Crystal record: RbPH (P1)

RbPH was derived from CsPH (P1) by replacing Cs by Rb.

HSE06: hybrid DFT (VASP), gave the structure
r2SCAN: meta-GGA DFT (VASP), relaxed for itself
SevenNet-0: machine-learned potential, relaxed for itself
SCAN: meta-GGA DFT (VASP), relaxed for itself

Computing times, on virtual CPUs of a shared Intel Xeon server
Method | k-points | One run
HSE06 (VASP) | 3×2×2 | 2 min on 1 CPU
r2SCAN (VASP) | 6×5×4 | 4.1 min on 1 CPU
SCAN (VASP) | 6×5×4 | 2.9 min on 2 CPUs
RS-DDH (VASP) | 3×3×3 | 1.8 min on 4 CPUs
SevenNet-0 | n/a | under 1 s on 1 CPU
One run is the wall time to compute the 6-atom cell from scratch, at fixed geometry with those k-points, plus any analysis of its bands, orbitals and charges, which differs between methods. One run of RS-DDH (VASP) leaves out the run for its permittivity. Semilocal runs correct the energies, forces and stresses of HSE06 (VASP) for a coarse k-mesh, and a single run's time leaves them out.

The formation energy's elemental references include orthorhombic P. The HSE06 k-mesh is coarse, which can put its gap about 0.1 eV off.

Property | HSE06 | r2SCAN | SevenNet-0 | SCAN
Band gap (eV) | 2.70 | 2.14 | n/a | 2.12
Formation energy (eV/atom) | −0.358 | −0.409 | −0.391 | −0.409
Volume per atom (Å³) | 29.24 | 28.69 | 30.11 | 28.37
Bulk modulus (GPa) | 11 | 12 | 7 | n/a
Harmonic-mean electron mass (m_e) | n/a | 0.530 | n/a | 0.526
Harmonic-mean hole mass (m_e) | n/a | 2.24 | n/a | 2.24
Shear modulus (GPa) | 4 | 4 | 4 | n/a
Debye temperature from elasticity (K) | 152 | 147 | 146 | n/a
Highest TO phonon at Γ (cm⁻¹) | n/a | n/a | 2253 | n/a

In HSE06 the gap is indirect; the valence edge is mainly P p. The hybrid RS-DDH in the program VASP disagrees on the band gap, giving 3.75 eV. Local-orbital PBEsol in the program SIESTA has no result, as its relaxation didn't settle in 14 steps.

At 0 K, PBEsol in the program GPAW finds no imaginary vibration at the zone centre.

The crystal is triclinic (P1). Its primitive cell in POSCAR format:
RbPH
1.0
5.3125 0.0305 -0.0305
2.326 5.8733 -0.0603
2.5652 -0.9565 5.629
H P Rb
2 2 2
Direct
0.3954 0.5485 0.7589
0.4879 0.016 0.5256
0.3917 0.3604 0.8884
0.6877 0.059 0.6054
0.0071 0.0089 0.9936
0.0319 0.4584 0.5149